Relaxed structures from a DFT study of F on As's site in AlAs (F-43m); F relaxed off the site

They can include metastable forms, forms that only their symmetry keeps from distorting, and reference structures, such as a clean host or a free molecule. Many lattices were held, and may come from another functional.

A supercell with the defect (32 Al, 31 As and 1 F atoms, charge +2), relaxed in r2SCAN:
64
Lattice="0 11.3537 0 -11.3537 0 0 0 0 11.3537" pbc="T T T"
Al -2.825 2.801 0
Al -11.338 5.734 0.015
Al -5.647 11.347 0.009
Al -11.214 11.233 0.139
F -9.935 0.489 1.42
As -4.258 1.419 1.42
As -1.449 4.3 1.385
As -9.935 7.133 1.42
As -4.258 7.131 1.42
As -7.102 9.921 1.375
As -7.066 4.3 1.455
As -1.413 9.921 1.466
Al -8.653 11.233 2.7
Al -5.688 2.801 2.838
Al -8.529 5.734 2.824
Al -5.689 8.531 2.846
Al -2.867 11.347 2.83
Al -2.892 5.698 2.858
Al -0.038 8.472 2.877
Al -0.332 3.18 3.171
As -7.229 1.38 4.126
As -1.446 1.384 4.285
As -4.285 4.233 4.258
As -9.9 4.3 4.288
As -7.096 7.101 4.258
As -1.452 7.069 4.292
As -9.98 9.921 4.252
As -4.268 9.94 4.26
Al -5.73 0.005 5.623
Al -8.515 2.801 5.665
Al -2.873 2.845 5.712
Al -5.678 5.678 5.675
Al -0.019 5.698 5.731
Al -8.507 8.531 5.664
Al -2.855 8.524 5.694
Al -11.344 11.347 5.706
As -9.934 1.419 7.097
As -4.258 1.379 7.097
As -7.096 4.233 7.07
As -1.419 4.233 7.124
As -9.934 7.131 7.097
As -4.258 7.086 7.097
As -7.094 9.94 7.086
As -1.421 9.94 7.108
Al -5.641 2.845 8.48
Al 0.001 2.801 8.528
Al -8.495 5.698 8.461
Al -2.835 5.678 8.518
Al -5.659 8.524 8.498
Al -0.006 8.531 8.529
Al -8.523 11.347 8.486
Al -2.784 0.005 8.569
As -7.07 1.384 9.909
As -4.231 4.233 9.936
As -9.969 4.3 9.906
As -7.063 7.069 9.902
As -1.419 7.101 9.935
As -9.889 9.921 9.941
As -4.247 9.94 9.934
As -1.286 1.38 10.068
Al -8.182 3.18 11.021
Al -5.622 5.698 11.334
Al -8.476 8.472 11.315
Al -2.824 8.531 11.346

A supercell with the defect (108 Al, 107 As and 1 F atoms, charge +2), relaxed in r2SCAN:
216
Lattice="0 17.0306 0 -17.0306 0 0 0 0 17.0306" pbc="T T T"
Al -2.837 2.802 0.01
Al -17.016 5.747 0.014
Al -5.67 5.664 -0.001
Al -0.001 11.347 -0.001
Al -5.672 11.362 0
Al -2.834 14.187 0
Al -11.317 17.019 0.009
Al -5.682 17.024 -0.001
Al -16.894 16.9 0.137
F -15.611 0.48 1.419
As -9.922 1.418 1.413
As -4.27 1.418 1.426
As -7.096 4.255 1.419
As -1.447 4.307 1.388
As -15.611 7.149 1.419
As -9.916 7.112 1.426
As -4.275 7.112 1.412
As -12.764 9.94 1.419
As -7.096 9.947 1.419
As -1.428 9.94 1.42
As -15.612 12.761 1.42
As -9.939 12.779 1.413
As -4.253 12.779 1.426
As -12.78 15.589 1.372
As -7.096 15.609 1.42
As -12.744 4.307 1.45
As -1.413 15.589 1.468
Al -14.329 16.9 2.702
Al -11.354 2.802 2.83
Al -5.689 2.839 2.846
Al -14.206 5.747 2.824
Al -8.521 5.665 2.839
Al -11.348 8.526 2.839
Al -5.698 8.519 2.846
Al -14.191 11.348 2.839
Al -2.859 11.34 2.845
Al -8.519 11.362 2.838
Al -11.358 14.187 2.839
Al -5.682 14.189 2.841
Al -8.51 17.024 2.839
Al -2.875 17.018 2.831
Al -2.882 5.725 2.86
Al -0.015 8.544 2.854
Al -0.027 14.124 2.866
Al -0.34 3.186 3.178
As -12.92 1.391 4.111
As -9.956 4.238 4.247
As -9.952 15.619 4.244
As -7.102 1.417 4.26
As -1.449 1.384 4.287
As -15.58 4.307 4.286
As -4.266 4.261 4.262
As -12.768 7.103 4.262
As -7.11 7.086 4.26
As -1.428 7.113 4.267
As -15.612 9.94 4.267
As -9.935 9.94 4.259
As -4.277 9.929 4.266
As -1.444 12.736 4.283
As -12.779 12.773 4.253
As -7.105 12.78 4.26
As -15.66 15.589 4.251
As -4.263 15.606 4.268
Al -11.425 0.001 5.606
Al -14.201 2.802 5.676
Al -8.529 2.831 5.674
Al -2.879 2.853 5.717
Al -11.356 5.667 5.674
Al -5.692 5.679 5.688
Al -0.022 5.725 5.721
Al -14.19 8.526 5.681
Al -8.521 8.515 5.678
Al -2.857 8.525 5.696
Al -0.006 11.34 5.698
Al -11.353 11.358 5.677
Al -5.69 11.358 5.684
Al -14.192 14.187 5.673
Al -8.527 14.2 5.676
Al -2.848 14.181 5.687
Al -17.023 17.018 5.714
Al -5.688 17.028 5.68
As -9.981 1.405 7.05
As -15.618 1.418 7.108
As -4.272 1.409 7.111
As -12.783 4.238 7.074
As -7.108 4.247 7.095
As -1.424 4.261 7.105
As -15.604 7.112 7.114
As -9.941 7.088 7.09
As -4.266 7.091 7.105
As -12.772 9.94 7.096
As -7.103 9.931 7.098
As -1.428 9.929 7.116
As -15.618 12.779 7.092
As -9.938 12.777 7.093
As -4.268 12.772 7.106
As -12.787 15.619 7.079
As -7.104 15.612 7.096
As -1.429 15.606 7.101
Al -8.535 0.003 8.496
Al -11.356 2.831 8.501
Al -5.687 2.84 8.526
Al -0.007 2.839 8.528
Al -14.191 5.664 8.509
Al -8.517 5.676 8.513
Al -2.849 5.679 8.531
Al -11.352 8.515 8.509
Al -5.682 8.518 8.521
Al -0.008 8.519 8.537
Al -14.192 11.362 8.511
Al -8.517 11.356 8.513
Al -2.845 11.358 8.529
Al -11.355 14.2 8.503
Al -5.683 14.196 8.522
Al -0.002 14.189 8.521
Al -14.192 17.024 8.52
Al -2.841 17.028 8.526
As -12.771 1.417 9.929
As -7.096 1.407 9.935
As -1.421 1.417 9.94
As -9.935 4.247 9.923
As -4.257 4.247 9.946
As -15.611 4.255 9.935
As -12.771 7.087 9.92
As -7.096 7.09 9.935
As -1.421 7.086 9.949
As -15.611 9.947 9.934
As -9.933 9.932 9.928
As -4.259 9.931 9.942
As -12.771 12.78 9.926
As -7.096 12.771 9.935
As -1.422 12.78 9.944
As -15.612 15.609 9.935
As -9.936 15.612 9.927
As -4.257 15.612 9.943
Al -14.184 2.84 11.341
Al -8.504 2.84 11.343
Al -11.342 5.68 11.338
Al -14.183 8.52 11.332
Al -8.509 8.518 11.348
Al -11.347 11.358 11.34
Al -14.19 14.19 11.349
Al -8.509 14.196 11.348
Al -11.351 17.028 11.343
Al -0.001 17.024 11.349
Al -5.657 0.003 11.374
Al -2.836 2.831 11.368
Al -5.674 5.676 11.356
Al 0 5.665 11.36
Al -2.84 8.515 11.36
Al -5.675 11.356 11.356
Al 0 11.362 11.358
Al -2.837 14.2 11.366
As -15.605 1.418 12.761
As -9.92 1.41 12.759
As -4.211 1.405 12.82
As -7.084 4.247 12.774
As -1.408 4.238 12.795
As -12.768 4.262 12.764
As -15.618 7.113 12.755
As -9.925 7.091 12.764
As -4.251 7.088 12.78
As -12.764 9.93 12.754
As -7.089 9.932 12.772
As -1.42 9.94 12.773
As -15.605 12.779 12.777
As -9.925 12.772 12.764
As -4.255 12.777 12.777
As -12.764 15.607 12.769
As -7.088 15.612 12.775
As -1.406 15.619 12.79
Al -14.169 5.726 14.148
Al -17.021 2.802 14.193
Al -5.663 2.831 14.195
Al -11.313 2.854 14.152
Al -8.499 5.68 14.18
Al -2.835 5.667 14.195
Al -11.334 8.526 14.173
Al -5.67 8.515 14.19
Al -0.001 8.526 14.187
Al -14.185 11.341 14.172
Al -8.502 11.358 14.185
Al -2.838 11.358 14.192
Al -11.344 14.182 14.182
Al -5.665 14.2 14.194
Al 0 14.186 14.197
Al -14.201 17.019 14.156
Al -8.505 17.028 14.19
Al -2.767 0.001 14.264
As -12.744 1.385 15.582
As -7.091 1.417 15.61
As -4.235 4.238 15.622
As -15.642 4.307 15.583
As -9.925 4.261 15.607
As -12.763 7.113 15.602
As -7.081 7.086 15.61
As -1.423 7.103 15.607
As -15.611 9.94 15.603
As -9.915 9.93 15.603
As -4.257 9.94 15.611
As -12.749 12.737 15.587
As -7.088 12.781 15.61
As -1.414 12.773 15.617
As -15.564 15.589 15.618
As -9.93 15.607 15.602
As -4.241 15.618 15.626
As -1.272 1.391 15.758
Al -13.852 3.187 16.691
Al -8.502 2.84 17.023
Al -11.309 5.726 17.008
Al -14.176 8.545 17.015
Al -8.493 8.519 17.022
Al -2.843 8.526 17.029
Al -11.333 11.341 17.024
Al -14.165 14.125 17.004
Al -8.51 14.19 17.028

A supercell with the defect (32 Al, 31 As and 1 F atoms, charge +2), relaxed in HSE06 with r2SCAN's correction to the forces for the k-mesh:
64
Lattice="0 11.3524 0 -11.3524 0 0 0 0 11.3524" pbc="T T T"
Al -2.824 2.8 -0.001
Al -11.336 5.735 0.016
Al -5.644 11.346 0.008
Al -11.216 11.225 0.135
F -9.934 0.485 1.42
As -4.257 1.42 1.42
As -1.452 4.303 1.385
As -9.933 7.135 1.42
As -4.257 7.132 1.42
As -7.099 9.918 1.372
As -7.063 4.303 1.455
As -1.416 9.918 1.467
Al -8.648 11.225 2.703
Al -5.688 2.801 2.839
Al -8.529 5.735 2.822
Al -5.688 8.53 2.846
Al -2.868 11.346 2.83
Al -2.894 5.698 2.856
Al -0.04 8.469 2.879
Al -0.343 3.19 3.182
As -7.227 1.378 4.126
As -1.45 1.384 4.289
As -4.284 4.232 4.258
As -9.898 4.303 4.291
As -7.095 7.099 4.258
As -1.453 7.065 4.292
As -9.981 9.918 4.255
As -4.268 9.939 4.261
Al -5.729 0.006 5.623
Al -8.513 2.801 5.663
Al -2.874 2.844 5.713
Al -5.677 5.677 5.674
Al -0.017 5.698 5.733
Al -8.505 8.529 5.663
Al -2.854 8.523 5.693
Al -11.343 11.346 5.707
As -9.933 1.42 7.096
As -4.257 1.379 7.096
As -7.096 4.232 7.069
As -1.419 4.232 7.123
As -9.933 7.133 7.096
As -4.257 7.085 7.096
As -7.093 9.939 7.085
As -1.422 9.939 7.107
Al -5.639 2.844 8.478
Al 0 2.801 8.527
Al -8.496 5.698 8.458
Al -2.835 5.677 8.516
Al -5.658 8.523 8.497
Al -0.007 8.53 8.527
Al -8.521 11.346 8.483
Al -2.784 0.006 8.568
As -7.064 1.384 9.903
As -4.23 4.232 9.935
As -9.969 4.303 9.902
As -7.061 7.065 9.901
As -1.419 7.099 9.934
As -9.886 9.918 9.938
As -4.246 9.939 9.932
As -1.287 1.378 10.066
Al -8.17 3.19 11.008
Al -5.619 5.697 11.335
Al -8.473 8.469 11.312
Al -2.824 8.529 11.344

A supercell with the defect (32 Al, 31 As and 1 F atoms, charge +2), relaxed in PBEsol with r2SCAN's correction to the forces for the k-mesh:
64
Lattice="0 11.3638 0 -11.3638 0 0 0 0 11.3638" pbc="T T T"
Al -11.345 5.746 0.016
Al -5.648 11.358 0.01
Al -11.222 11.239 0.142
F -9.945 0.498 1.423
As -4.261 1.425 1.422
As -1.454 4.31 1.379
As -4.261 7.142 1.421
As -9.943 7.151 1.421
As -7.105 9.928 1.373
As -7.068 4.31 1.462
As -1.418 9.928 1.471
Al -8.664 11.239 2.7
Al -5.695 2.802 2.845
Al -8.539 5.746 2.823
Al -2.874 11.357 2.832
Al -2.897 5.7 2.857
Al -5.695 8.54 2.851
Al -0.044 8.476 2.885
Al -0.342 3.193 3.184
As -7.238 1.374 4.127
As -1.451 1.379 4.293
As -4.289 4.234 4.263
As -9.901 4.31 4.296
As -7.101 7.105 4.264
As -1.457 7.067 4.299
As -9.992 9.928 4.26
As -4.273 9.949 4.267
Al -5.737 0.008 5.626
Al -8.518 2.802 5.668
Al -2.874 2.846 5.716
Al -5.682 5.681 5.681
Al -0.015 5.7 5.739
Al -8.512 8.54 5.667
Al -2.857 8.53 5.699
Al -11.354 11.357 5.716
As -9.944 1.425 7.103
As -4.262 1.377 7.104
As -7.102 4.234 7.076
As -1.421 4.234 7.131
As -9.943 7.143 7.103
As -4.262 7.091 7.104
As -7.098 9.949 7.093
As -1.426 9.949 7.114
Al -5.647 2.846 8.488
Al -0.004 2.801 8.537
Al -8.505 5.7 8.466
Al -2.839 5.681 8.524
Al -5.664 8.531 8.506
Al -0.009 8.54 8.537
Al -8.532 11.358 8.49
Al -2.784 0.009 8.579
As -7.072 1.38 9.914
As -4.234 4.234 9.944
As -9.985 4.31 9.91
As -7.066 7.067 9.908
As -1.422 7.105 9.942
As -9.895 9.928 9.947
As -4.251 9.949 9.94
As -1.285 1.374 10.081
Al -8.179 3.194 11.021
Al -5.624 5.7 11.346
Al -8.477 8.477 11.319
Al -2.826 2.802 11.36
Al -2.826 8.54 11.354
